Relaxed structures: TaNbAsP

The amount of O in TaNbAsP was varied, by putting it in place of one As atom in cells of 32 and 16 atoms. In each cell the atoms and the lattice relaxed.

TaNbAsP (Pc), relaxed in r2SCAN (VASP):
{"group": "Pc", "cell": {"a": 4.803, "b": 4.798, "c": 6.259, "beta": 112.5}, "sites": [["As", "2a", 0.4128, 0.3772, 0.8326], ["Nb", "2a", 0.5076, 0.1205, 0.5014], ["P", "2a", 0.9213, 0.1271, 0.3363], ["Ta", "2a", 0.9931, 0.3694, 0.9991]]}

TaNbAsP (Pc), relaxed in PBEsol (VASP):
{"group": "Pc", "cell": {"a": 4.781, "b": 4.776, "c": 6.191, "beta": 112.65}, "sites": [["As", "2a", 0.4129, 0.3772, 0.833], ["Nb", "2a", 0.5074, 0.1202, 0.5009], ["P", "2a", 0.9217, 0.1273, 0.3372], ["Ta", "2a", 0.9927, 0.3692, 0.9985]]}

O substituting for As in TaNbAsP (Pc), 12.5% O, relaxed in r2SCAN (VASP):
32
Lattice="-2.3731 4.754 -5.7626 2.4052 4.7598 5.754 7.1447 0.0292 -5.7488" pbc="T T T"
P 3.599 5.378 -9.57
Nb 5.95 5.395 -8.519
As 4.754 1.826 -6.687
P 2.4 4.167 -6.718
O 4.953 6.442 -6.666
Nb 0.037 4.202 -5.755
Nb 4.803 4.321 -5.795
Ta 2.423 6.508 -5.796
Ta 6.996 6.555 -5.809
Ta 7.122 1.79 -5.748
As 3.598 2.994 -3.875
As 3.59 7.721 -3.864
P 1.198 5.396 -3.832
P 5.98 5.363 -3.799
Nb 3.614 0.593 -2.886
Ta 1.163 3.023 -2.9
Nb 3.613 5.345 -2.855
Ta 1.187 7.773 -2.895
Ta 5.944 7.764 -2.879
Ta 5.95 2.989 -2.845
As 2.391 1.814 -0.97
As 2.342 6.556 -0.952
P 0.042 8.922 -0.971
P 0.035 4.144 -0.936
P 4.813 4.143 -0.935
Nb 7.215 4.144 -0.029
Nb 2.424 4.191 0.018
Ta 4.746 6.528 -0.011
As 1.178 2.963 1.942
P 3.606 5.383 1.932
As 1.176 7.747 1.887
Nb 1.231 5.351 2.882

O substituting for As in TaNbAsP (Pc), 12.5% O, relaxed in PBEsol (VASP):
32
Lattice="-2.3503 4.7256 -5.6921 2.3935 4.7445 5.6899 7.1064 0.0338 -5.6872" pbc="T T T"
P 3.588 5.342 -9.467
Nb 5.921 5.375 -8.434
As 4.732 1.818 -6.603
P 2.389 4.132 -6.638
O 4.876 6.441 -6.606
Ta 7.095 1.787 -5.69
Nb 0.048 4.182 -5.688
Nb 4.779 4.305 -5.733
Ta 2.452 6.47 -5.743
Ta 6.956 6.532 -5.744
As 3.594 2.982 -3.825
P 1.203 5.374 -3.787
As 3.577 7.689 -3.812
P 5.955 5.331 -3.746
Nb 3.597 0.591 -2.858
Ta 1.167 3.012 -2.869
Ta 1.193 7.738 -2.859
Ta 5.939 2.958 -2.785
Nb 3.598 5.323 -2.821
Ta 5.922 7.727 -2.849
As 2.393 1.813 -0.956
P 0.037 4.128 -0.923
P 4.783 4.137 -0.915
As 2.33 6.528 -0.929
P 0.059 8.886 -0.95
Nb 7.178 4.125 -0.036
Nb 2.416 4.177 0.018
Ta 4.724 6.501 -0.005
As 1.177 2.958 1.918
P 3.589 5.365 1.921
As 1.177 7.715 1.867
Nb 1.23 5.333 2.85

O substituting for As in TaNbAsP (Pc), 25% O, relaxed in r2SCAN (VASP):
16
Lattice="2.3589 0.0059 5.715 -4.7044 4.6762 -0.0005 -4.7691 -4.7414 0.0167" pbc="T T T"
As -3.596 -1.803 1.851
P -5.95 0.528 1.917
As -3.527 2.928 1.915
P -1.168 0.604 1.956
Ta -1.24 -1.762 2.838
Ta -5.934 -1.815 2.937
Nb -3.548 0.548 2.874
Nb -3.586 -4.123 2.97
P -2.359 -0.61 4.749
As -4.785 1.731 4.814
O 0.174 1.721 4.787
P -2.319 4.058 4.801
Ta -2.569 -2.988 5.662
Nb -4.701 -0.707 5.694
Nb 0.022 -0.455 5.677
Ta -2.383 1.707 5.708

O substituting for As in TaNbAsP (Pc), 25% O, relaxed in PBEsol (VASP):
16
Lattice="2.3416 0.0171 5.6503 -4.6665 4.648 0.0074 -4.7461 -4.7283 0.0122" pbc="T T T"
As -3.574 -1.792 1.811
P -5.906 0.51 1.9
P -1.165 0.594 1.939
As -3.492 2.916 1.914
Ta -1.233 -1.763 2.799
Nb -3.529 0.543 2.844
Nb -3.577 -4.098 2.919
Ta -5.879 -1.83 2.926
P -2.346 -0.611 4.698
O 0.132 1.742 4.721
As -4.749 1.725 4.78
P -2.304 4.049 4.755
Ta -2.572 -2.975 5.594
Nb -4.675 -0.71 5.631
Nb 0.021 -0.433 5.608
Ta -2.338 1.701 5.643
